Hf3MnN (Cmcm)

The starting structure is a calculated one, made by putting other elements into a structure from the Materials Project or the Crystallography Open Database and relaxing it with the learned potential PET-OMat.

Method
The DFT code relaxed the cell in r2SCAN, with the DFT code's soft PAW datasets, plane waves to 500 eV, Gaussian smearing of 0.1 eV. A copy was also relaxed with the hybrid HSE06 and PBEsol.

Computing times, on virtual CPUs of a shared Intel Xeon server
Method | k-points | One run
r2SCAN | 9×9×4 | 3.3 min on 1 CPU
PBEsol | 9×9×4 | 2.1 min on 1 CPU
r2SCAN+rVV10 | 9×9×4 | 88 s on 1 CPU
HSE06 | 9×9×4 | 99 s on 12 CPUs
PBEsol+DMFT (w2dynamics) | 12×12×4 | not given
One run is the wall time to compute the 10-atom cell from scratch, at fixed geometry with those k-points, plus any analysis of its bands, orbitals and charges, which differs between methods. DMFT's k-points and times are for primitive cells, which can have fewer atoms, and one run covers its bands and all the iterations of its loop.

The properties listed below are for a state with no moment on Mn. The formation energy's elemental references include antiferromagnetic fcc Mn. HSE06 tends to make a metal's bands too wide and its moments too large, so a GGA is often nearer to measurement. The density of states is a broadened average over interpolated bands, and can be 20% or more from the value at the Fermi level itself.

Structure
data_Hf3MnN
_symmetry_space_group_name_H-M 'Cmcm'
_symmetry_Int_Tables_number 63
_cell_length_a 3.261
_cell_length_b 11.208
_cell_length_c 8.493
_cell_angle_alpha 90
_cell_angle_beta 90
_cell_angle_gamma 90
loop_
_atom_site_label
_atom_site_fract_x
_atom_site_fract_y
_atom_site_fract_z
N1 0 0 0
Mn1 0 0.2602 0.25
Hf1 0 0.0605 0.75
Hf2 0 0.6361 0.0588

Properties
Property | r2SCAN | HSE06 | PBEsol
Formation energy (eV/atom) | −0.773 | −0.444 | −0.845
Volume per atom (Å³) | 15.52 | 15.59 | 15.18
Bulk modulus (GPa) | 185 | n/a | 188
Density of states within 0.4 eV of E_F (states/eV per atom) | 0.80 | 0.51 | 0.88
Shear modulus (GPa) | 75 | n/a | 78

It has no band gap in r2SCAN, and the states at the Fermi level are mainly Hf d and Mn d. It has none in HSE06 either. The machine-learned potential SevenNet-0 disagrees on the shear modulus, giving 38 GPa. Dynamical mean-field theory (PBEsol+DMFT in w2dynamics; U = 6.8 eV and J = 0.76 eV on Mn d; a static U of 6 eV on N p) describes the paramagnet at 600 K. Such results depend on U and J, and some true Mott insulators stay metals. The paramagnet is a Fermi liquid. It has a mass enhancement of 1.3 and no large unscreened d moment.

Stability
At 0 K, PBEsol finds no imaginary vibration at the zone centre, though the machine-learned potential SevenNet-0 finds it unstable, with imaginary vibration in a supercell of 80 atoms (down to 78i cm⁻¹).